Relaxed structures: Ga6NP2As3

One point defect at a time was put into Ga6NP2As3: As vacancy (site 3 of 3); H interstitial. The perfect cell has 36 atoms. Its lattice was held, and the atoms relaxed.

Ga6NP2As3 (C2), relaxed in r2SCAN:
{"group": "C2", "cell": {"a": 5.411, "b": 16.08, "c": 5.403, "beta": 90.02}, "sites": [["As", "2a", 0, 0.3345, 0], ["As", "2a", 0, 0.9918, 0], ["As", "2b", 0, 0.1685, 0.5], ["Ga", "4c", 0.2161, 0.7598, 0.7223], ["Ga", "4c", 0.2238, 0.907, 0.2922], ["Ga", "4c", 0.2388, 0.5832, 0.2321], ["N", "2b", 0, 0.8327, 0.5], ["P", "2a", 0, 0.6746, 0], ["P", "2b", 0, 0.4981, 0.5]]}

A neutral As vacancy (site 3 of 3) in Ga6NP2As3 (C2), 36-atom cell, relaxed in r2SCAN:
35
Lattice="-5.412 0 -5.4035 -2.7045 -8.0401 5.402 -2.7045 8.0401 5.402" pbc="T T T"
N -5.405 2.637 -2.669
Ga -4.192 1.451 -1.548
Ga -6.58 3.846 -1.494
Ga -6.825 -1.392 -1.245
As -8.03 -7.832 -0.036
As -5.411 0.081 -0.001
As -2.695 2.636 0.019
P -5.411 5.228 -0.001
P -8.047 -2.866 0.082
Ga -3.997 -1.392 1.243
Ga -6.685 6.725 1.254
Ga -6.63 1.451 1.546
Ga -4.242 3.846 1.492
Ga -6.862 -4.321 1.578
Ga -1.198 1.447 1.59
P -5.394 -7.961 2.664
N -2.705 -5.251 2.701
As -5.393 -2.726 2.732
P -2.705 -0.029 2.701
P -8.132 0.079 2.736
N -5.417 2.637 2.667
As -8.133 5.314 2.668
As -2.705 5.317 2.701
Ga -4.212 1.447 3.812
Ga -9.477 1.767 3.845
Ga -6.665 3.719 3.822
Ga -3.849 -4.151 3.957
Ga -6.841 -1.315 4.146
Ga -4.102 6.739 4.11
P -5.479 5.174 5.318
As -5.497 0.208 5.436
As -2.715 2.636 5.382
Ga -4.013 -1.301 6.693
Ga -4.265 3.889 6.846
Ga -6.754 1.767 6.957

A neutral As vacancy (site 3 of 3) in Ga6NP2As3 (C2), 36-atom cell, relaxed in PBEsol:
35
Lattice="-5.4046 0 -5.3966 -2.7 -8.0181 5.3942 -2.7 8.0181 5.3942" pbc="T T T"
N -5.4 2.628 -2.674
Ga -4.188 1.452 -1.557
Ga -6.567 3.828 -1.5
Ga -6.819 -1.388 -1.238
As -8.021 -7.81 -0.034
As -5.403 0.088 -0.002
As -2.692 2.624 0.018
P -5.403 5.201 -0.002
P -8.044 -2.854 0.085
Ga -3.987 -1.388 1.235
Ga -6.67 6.701 1.249
Ga -6.854 -4.33 1.545
Ga -4.24 3.828 1.497
Ga -1.2 1.44 1.595
Ga -6.618 1.452 1.554
P -5.381 -7.927 2.643
N -2.701 -5.227 2.697
As -5.395 -2.723 2.712
P -2.701 -0.036 2.697
P -8.125 0.091 2.748
N -5.406 2.628 2.671
As -8.111 5.295 2.679
As -2.701 5.304 2.697
Ga -4.201 1.44 3.798
Ga -6.652 3.688 3.847
Ga -3.85 -4.132 3.949
Ga -9.479 1.773 3.852
Ga -6.836 -1.317 4.142
Ga -4.099 6.729 4.099
P -5.462 5.164 5.306
As -5.485 0.208 5.425
As -2.71 2.624 5.376
Ga -4.003 -1.289 6.688
Ga -4.251 3.886 6.839
Ga -6.727 1.773 6.934

A neutral H interstitial in Ga6NP2As3 (C2), 36-atom cell, relaxed in r2SCAN:
37
Lattice="-5.412 0 -5.4035 -2.7045 -8.0401 5.402 -2.7045 8.0401 5.402" pbc="T T T"
Ga -4.168 1.551 -1.583
Ga -6.498 3.875 -1.493
Ga -6.808 -1.39 -1.315
As -5.346 0.056 -0.078
As -8.078 -7.87 0.037
P -8.108 -2.803 -0.003
As -2.696 2.674 0.034
P -5.376 5.26 0.034
Ga -7.097 1.01 1.126
Ga -3.979 -1.315 1.338
Ga -6.672 6.73 1.282
Ga -6.922 -4.174 1.485
Ga -4.135 3.964 1.526
Ga -1.193 1.527 1.603
H -5.858 2.375 2.283
P -5.385 -7.987 2.731
N -8.083 -5.326 2.705
N -2.703 -5.343 2.721
As -5.4 -2.719 2.711
P -8.233 -0.066 2.747
P -2.682 0.069 2.733
As -8.067 5.309 2.691
As -2.664 5.355 2.778
N -5.217 2.921 2.88
Ga -9.603 1.545 3.842
Ga -3.874 -4.187 3.923
Ga -4.152 1.53 3.862
Ga -6.541 3.977 4.019
Ga -6.793 -1.346 4.141
Ga -4.086 6.756 4.189
As -5.41 0.15 5.396
As -8.076 2.678 5.403
As -2.73 2.744 5.367
P -5.353 5.307 5.492
Ga -4.061 -1.391 6.641
Ga -6.611 1.511 6.996
Ga -4.237 3.856 6.964

A neutral H interstitial in Ga6NP2As3 (C2), 36-atom cell, relaxed in PBEsol:
37
Lattice="-5.4046 0 -5.3966 -2.7 -8.0181 5.3942 -2.7 8.0181 5.3942" pbc="T T T"
Ga -4.152 1.559 -1.594
Ga -6.479 3.867 -1.498
Ga -6.793 -1.376 -1.299
As -5.317 0.072 -0.073
As -8.062 -7.836 0.039
P -8.092 -2.797 -0.003
As -2.688 2.665 0.037
P -5.365 5.242 0.035
Ga -7.122 0.973 1.098
Ga -3.964 -1.314 1.341
Ga -6.659 6.713 1.275
Ga -6.91 -4.164 1.48
Ga -4.134 3.947 1.528
Ga -1.188 1.527 1.611
H -5.869 2.348 2.257
P -5.377 -7.97 2.729
N -8.067 -5.307 2.697
N -2.701 -5.327 2.72
As -5.39 -2.711 2.709
P -2.671 0.068 2.735
As -8.054 5.301 2.691
P -8.232 -0.081 2.754
As -2.664 5.342 2.783
N -5.224 2.902 2.861
Ga -9.588 1.547 3.829
Ga -4.147 1.532 3.843
Ga -3.865 -4.176 3.918
Ga -6.526 3.961 4.006
Ga -6.779 -1.341 4.142
Ga -4.08 6.744 4.193
As -5.4 0.163 5.389
As -8.06 2.667 5.394
As -2.728 2.751 5.355
P -5.341 5.286 5.484
Ga -4.061 -1.393 6.624
Ga -6.602 1.509 6.997
Ga -4.234 3.846 6.964
